Relaxed structures: PtAgCu2

In PtAgCu2, every Ag atom was replaced by Rh, Pd or Ir. Each began in the structure of PtAgCu2, and the atoms and the lattice relaxed within its symmetry.

PtAgCu2 (Fm-3m), relaxed in PBEsol (VASP):
{"group": "Fm-3m", "cell": {"a": 6.006}, "sites": [["Ag", "4b", 0, 0, 0.5], ["Cu", "8c", 0.25, 0.25, 0.25], ["Pt", "4a", 0, 0, 0]]}

PtAgCu2 (Fm-3m), relaxed in r2SCAN (GPAW):
{"group": "Fm-3m", "cell": {"a": 6.061}, "sites": [["Ag", "4b", 0, 0, 0.5], ["Cu", "8c", 0.25, 0.25, 0.25], ["Pt", "4a", 0, 0, 0]]}

PtAgCu2 (Fm-3m), relaxed in TM (VASP):
{"group": "Fm-3m", "cell": {"a": 6.006}, "sites": [["Ag", "4b", 0, 0, 0.5], ["Cu", "8c", 0.25, 0.25, 0.25], ["Pt", "4a", 0, 0, 0]]}

PtRhCu2 (Fm-3m), spin-polarized, relaxed in PBEsol (VASP):
{"group": "Fm-3m", "cell": {"a": 5.906}, "sites": [["Cu", "8c", 0.25, 0.25, 0.25], ["Pt", "4a", 0, 0, 0], ["Rh", "4b", 0, 0, 0.5]]}

PtRhCu2 (Fm-3m), spin-polarized, relaxed in r2SCAN (GPAW):
{"group": "Fm-3m", "cell": {"a": 5.963}, "sites": [["Cu", "8c", 0.25, 0.25, 0.25], ["Pt", "4a", 0, 0, 0], ["Rh", "4b", 0, 0, 0.5]]}

PtRhCu2 (Fm-3m), spin-polarized, relaxed in TM (VASP):
{"group": "Fm-3m", "cell": {"a": 5.914}, "sites": [["Cu", "8c", 0.25, 0.25, 0.25], ["Pt", "4a", 0, 0, 0], ["Rh", "4b", 0, 0, 0.5]]}

PtPdCu2 (Fm-3m), relaxed in PBEsol (VASP):
{"group": "Fm-3m", "cell": {"a": 5.939}, "sites": [["Cu", "8c", 0.25, 0.25, 0.25], ["Pd", "4b", 0, 0, 0.5], ["Pt", "4a", 0, 0, 0]]}

PtPdCu2 (Fm-3m), relaxed in r2SCAN (GPAW):
{"group": "Fm-3m", "cell": {"a": 5.991}, "sites": [["Cu", "8c", 0.25, 0.25, 0.25], ["Pd", "4b", 0, 0, 0.5], ["Pt", "4a", 0, 0, 0]]}

PtPdCu2 (Fm-3m), relaxed in TM (VASP):
{"group": "Fm-3m", "cell": {"a": 5.941}, "sites": [["Cu", "8c", 0.25, 0.25, 0.25], ["Pd", "4b", 0, 0, 0.5], ["Pt", "4a", 0, 0, 0]]}

PtIrCu2 (Fm-3m), unstable to distortion according to a learned potential, relaxed in PBEsol (VASP):
{"group": "Fm-3m", "cell": {"a": 5.917}, "sites": [["Cu", "8c", 0.25, 0.25, 0.25], ["Ir", "4b", 0, 0, 0.5], ["Pt", "4a", 0, 0, 0]]}

PtIrCu2 (Fm-3m), unstable to distortion according to a learned potential, relaxed in r2SCAN (GPAW):
{"group": "Fm-3m", "cell": {"a": 5.959}, "sites": [["Cu", "8c", 0.25, 0.25, 0.25], ["Ir", "4b", 0, 0, 0.5], ["Pt", "4a", 0, 0, 0]]}

PtIrCu2 (Fm-3m), unstable to distortion according to a learned potential, relaxed in TM (VASP):
{"group": "Fm-3m", "cell": {"a": 5.917}, "sites": [["Cu", "8c", 0.25, 0.25, 0.25], ["Ir", "4b", 0, 0, 0.5], ["Pt", "4a", 0, 0, 0]]}

PtIrCu2 (Fm-3m), held on the lattice of PtAgCu2, spin-polarized, relaxed in PBEsol (VASP):
{"group": "Fm-3m", "cell": {"a": 6.006}, "sites": [["Cu", "8c", 0.25, 0.25, 0.25], ["Ir", "4b", 0, 0, 0.5], ["Pt", "4a", 0, 0, 0]]}

PtIrCu2 (Fm-3m), held on the lattice of PtAgCu2, spin-polarized, relaxed in r2SCAN (GPAW):
{"group": "Fm-3m", "cell": {"a": 6.061}, "sites": [["Cu", "8c", 0.25, 0.25, 0.25], ["Ir", "4b", 0, 0, 0.5], ["Pt", "4a", 0, 0, 0]]}

PtIrCu2 (Fm-3m), held on the lattice of PtAgCu2, spin-polarized, relaxed in TM (VASP):
{"group": "Fm-3m", "cell": {"a": 6.007}, "sites": [["Cu", "8c", 0.25, 0.25, 0.25], ["Ir", "4b", 0, 0, 0.5], ["Pt", "4a", 0, 0, 0]]}
